Relaxed structures: Gd2O3

The outermost plane of O on both faces of a (0001) film of Gd2O3 was replaced by S or Se. The film has 10 atoms in its cell. They relaxed, at the in-plane lattice that an earlier step gave it.

A (0001) film of Gd2O3, about 12 Å thick, spin-polarized, relaxed in PBEsol (VASP):
10
Lattice="3.7053 0 0 -1.8527 3.2089 0 0 0 22.9719" pbc="T T F"
O 0 2.139 6.48
Gd 1.853 1.07 7.116
O 0 0 8.573
Gd 0 2.139 10.01
O 1.853 1.07 10.637
O 0 2.139 12.335
Gd 1.853 1.07 12.962
O 0 0 14.399
Gd 0 2.139 15.856
O 1.853 1.07 16.492

A (0001) film of Gd2O3, about 12 Å thick, with S for the outermost O, spin-polarized, relaxed in PBEsol (VASP):
10
Lattice="3.7053 0 0 -1.8527 3.2089 0 0 0 23.0121" pbc="T T F"
S 0 2.139 5.693
Gd 1.853 1.07 7.134
O 0 0 8.573
Gd 0 2.139 10.03
O 1.853 1.07 10.654
O 0 2.139 12.358
Gd 1.853 1.07 12.982
O 0 0 14.44
Gd 0 2.139 15.878
S 1.853 1.07 17.319

A (0001) film of Gd2O3, about 12 Å thick, with Se for the outermost O, spin-polarized, relaxed in PBEsol (VASP):
10
Lattice="3.7053 0 0 -1.8527 3.2089 0 0 0 23.0121" pbc="T T F"
Se 0 2.139 5.503
Gd 1.853 1.07 7.147
O 0 0 8.567
Gd 0 2.139 10.03
O 1.853 1.07 10.653
O 0 2.139 12.359
Gd 1.853 1.07 12.982
O 0 0 14.445
Gd 0 2.139 15.865
Se 1.853 1.07 17.509
